Tetragonal Cr2MoAg12 from first principles

Cr2MoAg12 was modelled from CrAu4 (I4/m) by replacing 33.3% of the Cr by Mo in an ordered pattern, then replacing Au by Ag.

VASP relaxed the cell in PBEsol, with PBE PAW potentials (Cr_pv, Mo_sv, Ag), a 500 eV cutoff, Gaussian smearing of 0.1 eV. That geometry also served for MVS (VASP). A copy was also relaxed with the machine-learned potential PET-OMat-S and r2SCAN (VASP).

Computing times, on virtual CPUs of a shared Intel Xeon server
Method | k-points | One run
PBEsol (VASP) | 5×5×5 | not given
r2SCAN (VASP) | 5×5×5 | not given
MVS (VASP) | 5×5×5 | not given
PET-OMat-S | n/a | under 1 s on 1 CPU
PBEsol+DMFT (w2dynamics) | 6×6×6 | 11 min on 16 CPUs
One run is the wall time to compute the 15-atom cell from scratch, at fixed geometry with those k-points, plus any analysis of its bands, orbitals and charges, which differs between methods. DMFT's k-points and times are for primitive cells, which can have fewer atoms, and one run covers its bands and all the iterations of its loop.

MVS is the meta-GGA “made very simple”, a forerunner of SCAN. The density of states is a broadened average over interpolated bands, and can be 20% or more from the value at the Fermi level itself. Bulk Cr2MoAg12 was computed with parallel spins. At its relaxed geometry under PBEsol, one antiparallel start ends within 15 meV per magnetic atom, so the true order is left open.

Tetragonal, I4/m (No. 87), with a = 6.383 Å, c = 12.000 Å
Mo 2a (0, 0, 0)
Cr 4e (0, 0, 0.3334)
Ag 8h (0.202, 0.397, 0), 16i (0.298, 0.101, 0.1663)

Formation energy (eV/atom): PBEsol gives 0.321, PET-OMat-S gives 0.288
Spin moment per atom (μB): PBEsol gives 0.53, r2SCAN gives 0.79, MVS gives 0.57
Volume per atom (Å³): PBEsol gives 16.30, PET-OMat-S gives 17.47
Bulk modulus (GPa): PET-OMat-S gives 85
Density of states within 0.4 eV of E_F (states/eV per atom): PBEsol gives 0.58, r2SCAN gives 0.40, MVS gives 0.50

It has no band gap in PBEsol, and the states at the Fermi level are mainly Mo d and Cr d. Dynamical mean-field theory (PBEsol+DMFT in w2dynamics; U = 4.5 eV and J = 0.7 eV on Cr d; U = 3.2 eV and J = 0.53 eV on Mo d) describes the paramagnet at 600 K. Such results depend on U and J. The paramagnet is a metal whose carriers scatter off the localised d electrons of Cr, so no mass enhancement is given. It has unscreened d moments of up to 4.5 μB.

At 0 K, PET-OMat-S finds no imaginary vibration in a supercell of 60 atoms. In PBEsol it is unstable against its elements.